Monoclinic Sb2BiBrI2 from first principles

Sb2BiBrI2 was modelled from Sb2AsBrI2 (Pmn21; itself made from SbSI by substitution) by replacing As by Bi.

We optimised the atoms and lattice with plane-wave PBE in our DFT code, keeping the symmetry. We then ran the hybrid HSE06@PBE (GPAW) on the result. For comparison we relaxed it with r2SCAN (our DFT code).

Computing times, on virtual CPUs of a shared Intel Xeon (Granite Rapids) server
Method | k-points | One run
PBE (our DFT code) | 6×3×3 | 2.7 min on 2 CPUs
r2SCAN (our DFT code) | 6×3×3 | 2.2 min on 1 CPU
HSE06@PBE (GPAW) | 3×2×2 | not given
One run is the wall time to compute the 12-atom cell from scratch, at fixed geometry with those k-points, plus any analysis of its bands, orbitals and charges, which differs between methods.

The HSE06@PBE k-mesh misses a band edge, which was reached by a step of 0.40 eV along the PBE bands. Spin-orbit coupling is left out of the properties listed below, though the crystal holds Bi and I. The formation energy's elemental references include the Br2 molecule and the I2 molecule.

The crystal is monoclinic (P21). Its primitive cell in POSCAR format:
Sb2BiBrI2
1.0
4.4457 -0.0003 0
0 0 -9.9822
-0.0007 10.3493 0
Bi Br Sb I
2 2 4 4
Direct
0.4928 0.9372 0.5533
0.0072 0.4372 0.4467
0 0.0546 0.883
0.5 0.5546 0.117
0.0062 0.3609 0.1678
0.9894 0.1423 0.6121
0.5106 0.6423 0.3879
0.4938 0.8609 0.8322
0.9995 0.6608 0.7819
0.5063 0.3442 0.7504
0.9937 0.8442 0.2496
0.5005 0.1608 0.2181

Bi has 4 Sb at 2.98 to 3.41 Å.

Property | PBE | HSE06@PBE | r2SCAN
Band gap (eV) | 0.11 | 0.40 | 0.23
Formation energy (eV/atom) | −0.228 | n/a | −0.272
Volume per atom (Å³) | 38.27 | n/a | 36.27
Highest TO phonon at Γ (cm⁻¹) | 149 | n/a | n/a

At 0 K, PBE finds a vibration that is very soft or unstable. The machine-learned potential PET-MAD-S 1.6+D3(BJ) relaxes the crystal into a higher symmetry, or very nearly so.